Crystal record: LaSc2AlN4 (Pmmm)

LaSc2AlN4 was derived from YSc2InN4 (Pmmm; itself made from ScN by substitution) by replacing In by Al, then replacing Y by La.

How was it computed?
Structure relaxed by r2SCAN in our DFT code. Also run on that structure: RPA@r2SCAN (VASP). Relaxed separately: the hybrid HSE06 (our DFT code).

Computing times, on virtual CPUs of a shared AMD EPYC server
Method | k-points | One run
r2SCAN (our DFT code) | 12×8×6 | 67 s on 1 CPU
TASK (VASP) | 12×8×6 | not given
r2SCAN+SOC (our DFT code) | 12×8×6 | 86 s on 2 CPUs
HSE06 (our DFT code) | 11×8×6 | 49 s on 6 CPUs
RPA@r2SCAN (VASP) | n/a | not given
One run is the wall time to compute the 8-atom cell from scratch, at fixed geometry with those k-points, plus any analysis of its bands, orbitals and charges, which differs between methods. The RPA's time for a cell covers about twenty starts of its program, on the primitive cell and several k-meshes, which count as one run.

A machine-learned potential finds that this structure, once disturbed, distorts and gains at least 32 meV per atom. The RPA's numerical error is about 5 meV per atom in a crystal with a clear gap and 15 in one without, or at times three times that, so it doesn't resolve smaller differences.

What does the calculation predict?
Band gap (eV): r2SCAN gives 0.00, HSE06 gives 0.51
Formation energy (eV/atom): r2SCAN gives −1.551, HSE06 gives −1.435, RPA@r2SCAN gives −1.453
Volume per atom (Å³): r2SCAN gives 12.49, HSE06 gives 12.40
Harmonic-mean electron mass (m_e): HSE06 gives 0.303
Harmonic-mean hole mass (m_e): HSE06 gives 0.58
Highest TO phonon at Γ (cm⁻¹): r2SCAN gives 654, HSE06 gives 673

It has no band gap in r2SCAN.

What is known of its stability?
At 0 K, r2SCAN finds it unstable, with imaginary vibration at the zone centre (down to 296i cm⁻¹).

Where are the atoms?
data_LaSc2AlN4
_symmetry_space_group_name_H-M 'Pmmm'
_symmetry_Int_Tables_number 47
_cell_length_a 3.161
_cell_length_b 4.848
_cell_length_c 6.523
_cell_angle_alpha 90
_cell_angle_beta 90
_cell_angle_gamma 90
loop_
_atom_site_label
_atom_site_fract_x
_atom_site_fract_y
_atom_site_fract_z
N1 0 0.5 0.2948
N2 0.5 0 0.5
N3 0.5 0 0
Sc1 0 0 0.2684
La1 0.5 0.5 0
Al1 0.5 0.5 0.5